Relaxed structures: WO3

The amount of Au in WO3 was varied, by putting it in place of one W atom in cells of 32 and 16 atoms. In each cell the atoms and the lattice relaxed.

Au substituting for W in WO3 (P-421m), 12.5% Au, spin-polarized, relaxed in r2SCAN:
32
Lattice="0.0003 -0.0003 -7.6988 0.0011 7.5866 -3.8491 7.5869 0.0008 -3.8497" pbc="T T T"
W 5.804 5.577 -11.784
O 5.668 3.787 -11.588
O 3.814 5.705 -11.555
O 5.676 7.567 -11.555
O 7.509 1.924 -11.548
W 5.668 1.78 -11.371
W 2.014 5.776 -11.373
O 5.699 5.683 -9.693
O 5.65 1.882 -9.596
O 1.911 5.719 -9.604
W 5.806 5.576 -7.935
O 1.866 0.001 -7.698
Au 1.852 1.942 -7.702
O 3.793 1.928 -7.698
O 7.544 1.901 -7.695
O 5.7 3.779 -7.742
O 1.871 3.872 -7.698
O 0.008 5.713 -7.738
O 3.825 5.712 -7.706
O 5.669 7.557 -7.706
W 5.605 1.781 -7.524
W 2.015 5.713 -7.521
O 5.662 1.884 -5.755
O 5.701 5.681 -5.842
O 1.871 1.923 -5.728
O 1.913 5.73 -5.747
W 1.834 1.96 -3.857
O 0.015 5.681 -3.892
O 1.895 0.002 -3.844
O 3.791 1.899 -3.844
O 1.894 3.837 -3.846
O 1.871 1.923 -1.977

Au substituting for W in WO3 (P-421m), 12.5% Au, spin-polarized, relaxed in PBEsol:
32
Lattice="-0.0001 0.0001 -7.6721 0.0014 7.5897 -3.8361 7.5896 0.0014 -3.836" pbc="T T T"
W 5.792 5.594 -11.727
O 7.522 1.917 -11.499
O 5.674 3.79 -11.547
O 3.816 5.701 -11.52
O 1.878 7.588 -11.5
O 5.685 7.571 -11.52
W 5.679 1.797 -11.355
W 1.999 5.762 -11.356
O 5.695 5.692 -9.664
O 5.653 1.892 -9.561
O 1.903 5.716 -9.566
W 5.791 5.596 -7.891
Au 1.862 1.934 -7.67
O 3.797 1.919 -7.663
O 7.546 1.904 -7.663
O 5.698 3.785 -7.711
O 1.88 3.863 -7.663
O 0.007 5.711 -7.711
O 3.822 5.715 -7.685
O 5.671 7.565 -7.685
W 5.623 1.798 -7.52
W 2 5.706 -7.519
O 5.695 5.691 -5.828
O 1.872 1.924 -5.705
O 5.67 1.893 -5.729
O 1.905 5.732 -5.725
O 0.012 5.688 -3.875
O 1.893 0.002 -3.829
W 1.853 1.943 -3.837
O 3.794 1.903 -3.829
O 1.893 3.839 -3.827
O 1.877 1.918 -1.965

Au substituting for W in WO3 (P-421m), 12.5% Au, spin-polarized, relaxed in HSE06:
32
Lattice="-0.0001 0.0001 -7.6806 0.0003 7.5585 -3.8404 7.5584 0.0004 -3.8402" pbc="T T T"
W 5.783 5.556 -11.762
O 5.644 3.773 -11.562
O 7.483 1.916 -11.519
O 3.799 5.688 -11.529
O 5.651 7.539 -11.529
W 5.651 1.772 -11.335
W 2.008 5.767 -11.339
O 5.682 5.656 -9.668
O 5.63 1.87 -9.576
O 1.908 5.7 -9.586
W 5.787 5.552 -7.922
O 1.859 0.009 -7.676
Au 1.842 1.937 -7.685
O 3.771 1.921 -7.676
O 7.515 1.892 -7.678
O 5.677 3.764 -7.725
O 1.864 3.855 -7.679
O 0.007 5.694 -7.722
O 3.811 5.693 -7.687
O 5.645 7.527 -7.687
W 5.571 1.771 -7.499
W 2.007 5.687 -7.495
O 5.685 5.653 -5.827
O 1.857 1.922 -5.713
O 5.638 1.871 -5.745
O 1.91 5.708 -5.736
O 0.015 5.661 -3.885
O 1.892 0 -3.836
O 3.78 1.888 -3.836
W 1.819 1.96 -3.849
O 1.888 3.823 -3.838
O 1.859 1.921 -1.973

Au substituting for W in WO3 (P-421m), 25% Au, spin-polarized, relaxed in r2SCAN:
16
Lattice="-0.0002 0.0002 -3.9148 0.0134 7.562 -0.0005 7.562 0.0134 0.0005" pbc="T T T"
Au 1.855 1.932 -3.899
W 5.637 1.866 -3.693
W 1.935 5.713 -3.694
O 2.17 1.618 -1.952
O 5.667 5.696 -2.024
O 5.653 1.904 -1.937
O 1.897 5.696 -1.938
W 5.711 5.652 -0.277
O 5.645 0.011 -0.014
O 7.488 1.947 -0.021
O 3.813 1.957 -0.01
O 5.659 3.818 -0.034
O 1.854 3.861 -0.022
O 3.79 5.705 -0.014
O 7.546 5.704 -0.034
O 1.844 7.537 -0.011

Au substituting for W in WO3 (P-421m), 25% Au, spin-polarized, relaxed in PBEsol:
16
Lattice="-0.0002 0.0002 -3.8911 0.013 7.5651 -0.0003 7.5651 0.013 0.0003" pbc="T T T"
Au 1.862 1.927 -3.869
W 5.648 1.888 -3.7
W 1.914 5.706 -3.7
O 5.661 5.706 -2.022
O 2.189 1.6 -1.931
O 5.665 1.917 -1.919
O 1.885 5.689 -1.919
W 5.695 5.672 -0.257
O 5.65 0.018 -0.022
O 7.503 1.942 -0.009
O 3.815 1.952 -0.001
O 5.662 3.822 -0.036
O 1.86 3.851 -0.01
O 3.784 5.704 -0.022
O 7.545 5.705 -0.036
O 1.85 7.539 -0.001

Au substituting for W in WO3 (P-421m), 25% Au, spin-polarized, relaxed in r2SCAN+rVV10:
16
Lattice="-0.0016 0.0016 -3.9003 0.0146 7.5495 -0.0032 7.5495 0.0146 0.0032" pbc="T T T"
Au 1.853 1.929 -3.882
W 5.629 1.871 -3.68
W 1.925 5.703 -3.683
O 5.657 5.689 -2.027
O 2.169 1.613 -1.941
O 5.646 1.907 -1.923
O 1.89 5.686 -1.926
W 5.698 5.648 -0.28
O 5.636 0.013 -0.016
O 7.48 1.942 -0.017
O 3.806 1.954 -0.005
O 5.651 3.812 -0.036
O 1.854 3.852 -0.02
O 3.784 5.696 -0.019
O 7.534 5.695 -0.036
O 1.843 7.526 -0.008
